Relaxed structures: In2GaAlN4

A uniaxial stress strained In2GaAlN4 along [010]. Positive strain is tensile. Indices refer to the conventional cell of the ordered crystal (Pm). On the hexagonal axes of the simpler crystal in which Al and Ga aren't told apart, [010] is of the type <11-20>. The atoms and the rest of the lattice relaxed, so that the only stress is the imposed one.

In2GaAlN4 (Pm), relaxed in r2SCAN (VASP):
{"group": "Pm", "cell": {"a": 5.482, "b": 3.336, "c": 5.78, "beta": 90.04}, "sites": [["Al", "1b", 0.4947, 0.5, 0.1669], ["Ga", "1a", 0.4954, 0, 0.6663], ["In", "1a", 0.9962, 0, 0.3311], ["In", "1b", 0.9967, 0.5, 0.8358], ["N", "1a", 0.1443, 0, 0.6659], ["N", "1a", 0.5976, 0, 0.3247], ["N", "1b", 0.1553, 0.5, 0.1677], ["N", "1b", 0.5997, 0.5, 0.8416]]}

In2GaAlN4 (Pm), relaxed in LDA (SIESTA):
{"group": "Pm", "cell": {"a": 5.446, "b": 3.314, "c": 5.738, "beta": 90.05}, "sites": [["Al", "1b", 0.4959, 0.5, 0.1672], ["Ga", "1a", 0.4963, 0, 0.6663], ["In", "1a", 0.9952, 0, 0.3309], ["In", "1b", 0.9959, 0.5, 0.8357], ["N", "1a", 0.1448, 0, 0.6658], ["N", "1a", 0.5974, 0, 0.3253], ["N", "1b", 0.1551, 0.5, 0.1678], ["N", "1b", 0.5994, 0.5, 0.8409]]}

In2GaAlN4 (Pm), -1% uniaxial strain along [010], relaxed in r2SCAN (VASP):
{"group": "Pm", "cell": {"a": 5.492, "b": 3.303, "c": 5.8, "beta": 90.03}, "sites": [["Al", "1b", 0.4945, 0.5, 0.1668], ["Ga", "1a", 0.4951, 0, 0.6661], ["In", "1a", 0.9956, 0, 0.3319], ["In", "1b", 0.9961, 0.5, 0.8366], ["N", "1a", 0.145, 0, 0.6644], ["N", "1a", 0.5979, 0, 0.3256], ["N", "1b", 0.1558, 0.5, 0.1662], ["N", "1b", 0.6, 0.5, 0.8424]]}

In2GaAlN4 (Pm), -1% uniaxial strain along [010], relaxed in PBEsol (VASP):
{"group": "Pm", "cell": {"a": 5.484, "b": 3.298, "c": 5.788, "beta": 90.02}, "sites": [["Al", "1b", 0.4953, 0.5, 0.1671], ["Ga", "1a", 0.4954, 0, 0.6663], ["In", "1a", 0.995, 0, 0.332], ["In", "1b", 0.9955, 0.5, 0.8362], ["N", "1a", 0.1454, 0, 0.6643], ["N", "1a", 0.5983, 0, 0.3268], ["N", "1b", 0.1549, 0.5, 0.166], ["N", "1b", 0.6002, 0.5, 0.8414]]}

In2GaAlN4 (Pm), -1% uniaxial strain along [010], relaxed in LDA (SIESTA):
{"group": "Pm", "cell": {"a": 5.456, "b": 3.281, "c": 5.758, "beta": 90.02}, "sites": [["Al", "1b", 0.4956, 0.5, 0.1671], ["Ga", "1a", 0.496, 0, 0.6661], ["In", "1a", 0.9945, 0, 0.3318], ["In", "1b", 0.9952, 0.5, 0.8365], ["N", "1a", 0.1454, 0, 0.6642], ["N", "1a", 0.5978, 0, 0.3264], ["N", "1b", 0.1556, 0.5, 0.1661], ["N", "1b", 0.5997, 0.5, 0.8418]]}

In2GaAlN4 (Pm), +1% uniaxial strain along [010], relaxed in r2SCAN (VASP):
{"group": "Pm", "cell": {"a": 5.471, "b": 3.37, "c": 5.76, "beta": 90.04}, "sites": [["Al", "1b", 0.4949, 0.5, 0.167], ["Ga", "1a", 0.4957, 0, 0.6665], ["In", "1a", 0.9969, 0, 0.3302], ["In", "1b", 0.9974, 0.5, 0.8349], ["N", "1a", 0.1437, 0, 0.6674], ["N", "1a", 0.5972, 0, 0.3238], ["N", "1b", 0.1547, 0.5, 0.1693], ["N", "1b", 0.5994, 0.5, 0.8408]]}

In2GaAlN4 (Pm), +1% uniaxial strain along [010], relaxed in PBEsol (VASP):
{"group": "Pm", "cell": {"a": 5.463, "b": 3.364, "c": 5.748, "beta": 90.04}, "sites": [["Al", "1b", 0.4958, 0.5, 0.1673], ["Ga", "1a", 0.496, 0, 0.6665], ["In", "1a", 0.9963, 0, 0.3304], ["In", "1b", 0.9969, 0.5, 0.8346], ["N", "1a", 0.1442, 0, 0.6675], ["N", "1a", 0.5975, 0, 0.3248], ["N", "1b", 0.1537, 0.5, 0.1693], ["N", "1b", 0.5996, 0.5, 0.8396]]}

In2GaAlN4 (Pm), +1% uniaxial strain along [010], relaxed in LDA (SIESTA):
{"group": "Pm", "cell": {"a": 5.435, "b": 3.347, "c": 5.717, "beta": 90.06}, "sites": [["Al", "1b", 0.4961, 0.5, 0.1673], ["Ga", "1a", 0.4966, 0, 0.6665], ["In", "1a", 0.9959, 0, 0.3301], ["In", "1b", 0.9966, 0.5, 0.8348], ["N", "1a", 0.1442, 0, 0.6674], ["N", "1a", 0.597, 0, 0.3243], ["N", "1b", 0.1545, 0.5, 0.1695], ["N", "1b", 0.5991, 0.5, 0.84]]}

In2GaAlN4 (Pm), +2% uniaxial strain along [010], relaxed in r2SCAN (VASP):
{"group": "Pm", "cell": {"a": 5.461, "b": 3.403, "c": 5.739, "beta": 90.04}, "sites": [["Al", "1b", 0.4951, 0.5, 0.1671], ["Ga", "1a", 0.4959, 0, 0.6667], ["In", "1a", 0.9976, 0, 0.3294], ["In", "1b", 0.9981, 0.5, 0.8341], ["N", "1a", 0.1431, 0, 0.669], ["N", "1a", 0.5969, 0, 0.3229], ["N", "1b", 0.1541, 0.5, 0.1709], ["N", "1b", 0.5991, 0.5, 0.8399]]}

In2GaAlN4 (Pm), +2% uniaxial strain along [010], relaxed in PBEsol (VASP):
{"group": "Pm", "cell": {"a": 5.452, "b": 3.397, "c": 5.727, "beta": 90.04}, "sites": [["Al", "1b", 0.496, 0.5, 0.1673], ["Ga", "1a", 0.4962, 0, 0.6666], ["In", "1a", 0.997, 0, 0.3296], ["In", "1b", 0.9976, 0.5, 0.8338], ["N", "1a", 0.1435, 0, 0.6692], ["N", "1a", 0.5971, 0, 0.3238], ["N", "1b", 0.1531, 0.5, 0.171], ["N", "1b", 0.5993, 0.5, 0.8387]]}

In2GaAlN4 (Pm), +2% uniaxial strain along [010], relaxed in LDA (SIESTA):
{"group": "Pm", "cell": {"a": 5.425, "b": 3.38, "c": 5.695, "beta": 90.08}, "sites": [["Al", "1b", 0.4963, 0.5, 0.1674], ["Ga", "1a", 0.4969, 0, 0.6666], ["In", "1a", 0.9965, 0, 0.3292], ["In", "1b", 0.9973, 0.5, 0.834], ["N", "1a", 0.1436, 0, 0.6691], ["N", "1a", 0.5966, 0, 0.3233], ["N", "1b", 0.1539, 0.5, 0.1713], ["N", "1b", 0.5989, 0.5, 0.839]]}

In2GaAlN4 (Pm), +2% uniaxial strain along [010], other dimensions held, relaxed in r2SCAN (VASP):
{"group": "Pm", "cell": {"a": 5.482, "b": 3.403, "c": 5.78, "beta": 90.04}, "sites": [["Al", "1b", 0.4948, 0.5, 0.1669], ["Ga", "1a", 0.4956, 0, 0.6665], ["In", "1a", 0.9979, 0, 0.3299], ["In", "1b", 0.9983, 0.5, 0.8346], ["N", "1a", 0.143, 0, 0.6682], ["N", "1a", 0.5971, 0, 0.3234], ["N", "1b", 0.154, 0.5, 0.17], ["N", "1b", 0.5993, 0.5, 0.8405]]}

In2GaAlN4 (Pm), +2% uniaxial strain along [010], other dimensions held, relaxed in PBEsol (VASP):
{"group": "Pm", "cell": {"a": 5.473, "b": 3.397, "c": 5.768, "beta": 90.03}, "sites": [["Al", "1b", 0.4957, 0.5, 0.1672], ["Ga", "1a", 0.4959, 0, 0.6666], ["In", "1a", 0.9973, 0, 0.3301], ["In", "1b", 0.9978, 0.5, 0.8343], ["N", "1a", 0.1434, 0, 0.6683], ["N", "1a", 0.5974, 0, 0.3243], ["N", "1b", 0.1531, 0.5, 0.17], ["N", "1b", 0.5994, 0.5, 0.8393]]}

In2GaAlN4 (Pm), +2% uniaxial strain along [010], other dimensions held, relaxed in LDA (SIESTA):
{"group": "Pm", "cell": {"a": 5.446, "b": 3.38, "c": 5.738, "beta": 90.04}, "sites": [["Al", "1b", 0.4961, 0.5, 0.1673], ["Ga", "1a", 0.4966, 0, 0.6665], ["In", "1a", 0.9968, 0, 0.3298], ["In", "1b", 0.9976, 0.5, 0.8345], ["N", "1a", 0.1435, 0, 0.6682], ["N", "1a", 0.5968, 0, 0.3238], ["N", "1b", 0.1537, 0.5, 0.1703], ["N", "1b", 0.599, 0.5, 0.8396]]}
